Relaxed structures: SnZrGe2O7

One point defect at a time was put into SnZrGe2O7: O vacancy (site 2 of 4); Ge vacancy. The perfect cell has 33 atoms. Its lattice was held, and the atoms relaxed.

SnZrGe2O7 (C2), relaxed in PBEsol:
{"group": "C2", "cell": {"a": 7.184, "b": 8.746, "c": 4.869, "beta": 100.37}, "sites": [["Ge", "4c", 0.2195, 0.6837, 0.4305], ["O", "2b", 0, 0.6131, 0.5], ["O", "4c", 0.1224, 0.1974, 0.2502], ["O", "4c", 0.1869, 0.8503, 0.2258], ["O", "4c", 0.2035, 0.0332, 0.7603], ["Sn", "2a", 0, 0.4025, 0], ["Zr", "2a", 0, 0.0011, 0]]}

SnZrGe2O7 (C2), relaxed in r2SCAN:
{"group": "C2", "cell": {"a": 7.199, "b": 8.727, "c": 4.868, "beta": 100.31}, "sites": [["Ge", "4c", 0.2195, 0.6834, 0.4318], ["O", "2b", 0, 0.6175, 0.5], ["O", "4c", 0.1254, 0.199, 0.2482], ["O", "4c", 0.189, 0.8486, 0.225], ["O", "4c", 0.1987, 0.0335, 0.7523], ["Sn", "2a", 0, 0.3999, 0], ["Zr", "2a", 0, 0.9997, 0]]}

A neutral O vacancy (site 2 of 4) in SnZrGe2O7 (C2), 33-atom cell, relaxed in HSE06:
32
Lattice="4.4978 4.405 -4.783 4.4978 -4.405 -4.783 -6.307 0 -4.7709" pbc="T T T"
O 0.82 -1.427 -10.77
O 1.144 1.776 -10.774
O 3.462 0.397 -10.551
Zr 1.784 -0.154 -9.639
Sn 5.68 -0.892 -9.536
O -0.657 3.088 -8.472
O 2.725 -1.422 -8.417
O 7.28 0.384 -8.394
O 0.336 0.479 -8.446
O -1.087 -2.779 -8.323
Ge 2.933 -2.881 -7.507
Ge -0.594 1.602 -7.522
Ge 6.539 1.709 -7.5
O -2.198 0.914 -7.268
O 1.345 -3.544 -7.093
O 4.923 1.251 -7.071
Ge 3.146 1.771 -7.014
Ge -3.819 1.499 -6.874
Ge -0.265 -2.841 -6.801
O 3.811 -2.666 -5.991
O 0.197 1.716 -5.979
O -0.076 -1.348 -5.94
O -4.538 0.228 -5.89
O 2.626 0.37 -5.873
O 3.254 3.123 -5.677
Sn 4.181 -0.753 -4.88
Zr 4.461 -4.303 -4.751
Zr 0.842 0.039 -4.847
Sn -3.041 -0.968 -4.698
O 2.142 -1.272 -3.755
O -0.737 0.285 -3.604
O 1.601 1.693 -3.57

A neutral O vacancy (site 2 of 4) in SnZrGe2O7 (C2), 33-atom cell, relaxed in PBEsol:
32
Lattice="4.4747 4.373 -4.7836 4.4747 -4.373 -4.7836 -6.3015 0 -4.7969" pbc="T T T"
O 0.747 -1.408 -10.765
O 1.161 1.752 -10.776
O 3.454 0.337 -10.614
Zr 1.756 -0.141 -9.667
Sn 5.577 -0.843 -9.563
O 2.767 -1.372 -8.45
O -0.679 3.086 -8.479
O -1.133 -2.697 -8.38
O 0.299 0.439 -8.445
O 7.251 0.351 -8.381
Ge 2.932 -2.836 -7.517
Ge -0.612 1.6 -7.521
Ge 6.521 1.69 -7.476
O -2.219 0.875 -7.276
O 1.32 -3.51 -7.142
O 4.902 1.187 -7.05
Ge 3.115 1.744 -7.047
Ge -0.306 -2.802 -6.852
Ge -3.852 1.488 -6.904
O 3.816 -2.64 -5.994
O 0.192 1.729 -5.973
O -0.147 -1.329 -5.929
O -4.543 0.197 -5.911
O 2.592 0.349 -5.899
O 3.224 3.107 -5.717
Sn 4.225 -0.738 -4.86
Zr 4.429 -4.301 -4.764
Zr 0.85 0.026 -4.849
Sn -2.98 -0.924 -4.685
O 2.133 -1.255 -3.744
O -0.771 0.256 -3.63
O 1.548 1.692 -3.576

A neutral O vacancy (site 2 of 4) in SnZrGe2O7 (C2), 33-atom cell, relaxed in r2SCAN:
32
Lattice="4.4805 4.3635 -4.7807 4.4805 -4.3635 -4.7807 -6.3184 0 -4.8022" pbc="T T T"
O 0.711 -1.408 -10.768
O 1.119 1.769 -10.774
O 3.408 0.324 -10.657
Zr 1.745 -0.155 -9.658
Sn 5.611 -0.859 -9.536
O 2.729 -1.419 -8.451
O -0.671 3.059 -8.504
O -1.097 -2.718 -8.388
O 0.32 0.451 -8.409
O 7.271 0.357 -8.347
Ge 2.921 -2.858 -7.504
Ge -0.61 1.599 -7.512
Ge 6.527 1.699 -7.477
O -2.215 0.914 -7.239
O 1.324 -3.52 -7.109
Ge 3.117 1.757 -7.051
O 4.906 1.263 -7.036
Ge -0.299 -2.822 -6.854
Ge -3.855 1.492 -6.911
O 3.79 -2.617 -5.984
O -4.575 0.193 -5.958
O 0.187 1.736 -5.966
O -0.131 -1.353 -5.94
O 2.598 0.345 -5.926
O 3.187 3.099 -5.7
Sn 4.193 -0.721 -4.891
Zr 0.84 0.02 -4.857
Zr 4.432 -4.281 -4.758
Sn -3.044 -0.916 -4.732
O 2.161 -1.259 -3.76
O -0.712 0.254 -3.569
O 1.611 1.691 -3.597

A neutral Ge vacancy in SnZrGe2O7 (C2), 33-atom cell, relaxed in HSE06:
32
Lattice="4.4978 4.405 -4.783 4.4978 -4.405 -4.783 -6.307 0 -4.7709" pbc="T T T"
O 0.245 -1.207 -10.583
O 3.412 0.468 -10.625
O 1.029 2.042 -10.611
Sn -1.643 -1.001 -9.599
Zr 1.72 0.08 -9.576
Zr 8.845 0.09 -9.464
Sn 4.754 -1.226 -9.253
O 2.714 -1.282 -8.785
O -0.408 0.271 -8.535
O -0.649 3.01 -8.378
O -1.076 -2.55 -8.219
O 7.322 0.541 -8.246
O 2.231 1.7 -8.097
O 5.109 2.381 -7.846
O 1.249 -4.094 -7.431
Ge -0.917 1.542 -7.404
O -2.597 1.504 -7.089
Ge 0.001 -3.013 -6.901
Ge 3.619 1.826 -6.942
Ge -4.324 1.581 -6.609
O 3.93 0.301 -6.2
O 0.731 -1.656 -6.095
O 0.103 1.447 -5.961
O 4.428 -2.704 -5.882
O 3.459 3.104 -5.785
O -4.381 0.195 -5.487
Zr 0.551 -0.306 -4.69
O -1.311 -0.455 -4.536
Sn -3.187 -0.906 -4.219
O 2.842 -1.021 -3.855
O 1.187 1.27 -3.391
Ge 2.388 -2.336 -2.764

A neutral Ge vacancy in SnZrGe2O7 (C2), 33-atom cell, relaxed in PBEsol:
32
Lattice="4.4747 4.373 -4.7836 4.4747 -4.373 -4.7836 -6.3015 0 -4.7969" pbc="T T T"
O 0.234 -1.169 -10.602
O 3.396 0.444 -10.63
O 1.014 2.004 -10.629
Sn -1.662 -0.976 -9.619
Zr 1.698 0.063 -9.572
Zr 8.788 0.063 -9.452
Sn 4.756 -1.172 -9.269
O 2.708 -1.294 -8.771
O -0.401 0.272 -8.54
O -0.697 3.014 -8.389
O 7.241 0.513 -8.262
O -1.135 -2.537 -8.231
O 2.182 1.677 -8.121
O 5.064 2.392 -7.86
O 1.269 -4.058 -7.445
Ge -0.929 1.538 -7.39
O -2.612 1.434 -7.071
Ge 3.572 1.814 -6.958
Ge -0.01 -2.988 -6.928
Ge -4.366 1.575 -6.629
O 3.871 0.26 -6.245
O 0.748 -1.628 -6.137
O 0.14 1.46 -5.973
O 4.427 -2.691 -5.906
O 3.382 3.075 -5.772
O -4.413 0.162 -5.516
Zr 0.575 -0.291 -4.71
O -1.294 -0.448 -4.562
Sn -3.18 -0.898 -4.249
O 2.795 -0.991 -3.873
O 1.195 1.297 -3.429
Ge 2.373 -2.317 -2.757

A neutral Ge vacancy in SnZrGe2O7 (C2), 33-atom cell, relaxed in r2SCAN:
32
Lattice="4.4805 4.3635 -4.7807 4.4805 -4.3635 -4.7807 -6.3184 0 -4.8022" pbc="T T T"
O 0.202 -1.172 -10.609
O 3.391 0.453 -10.647
O 0.987 2.006 -10.624
Sn -1.68 -0.98 -9.609
Zr 1.693 0.055 -9.587
Zr 8.802 0.071 -9.45
Sn 4.749 -1.184 -9.259
O 2.703 -1.314 -8.799
O -0.428 0.267 -8.53
O -0.679 2.997 -8.399
O -1.098 -2.525 -8.241
O 7.281 0.516 -8.221
O 2.193 1.674 -8.118
O 5.064 2.356 -7.844
O 1.258 -4.054 -7.461
Ge -0.934 1.543 -7.399
O -2.617 1.503 -7.095
Ge -0.004 -2.986 -6.932
Ge 3.567 1.803 -6.949
Ge -4.358 1.577 -6.645
O 3.85 0.278 -6.191
O 0.76 -1.64 -6.133
O 0.118 1.47 -5.975
O 4.404 -2.677 -5.888
O 3.392 3.071 -5.783
O -4.403 0.18 -5.537
Zr 0.568 -0.299 -4.713
O -1.309 -0.458 -4.598
Sn -3.189 -0.897 -4.262
O 2.81 -1 -3.836
O 1.187 1.289 -3.412
Ge 2.359 -2.319 -2.743
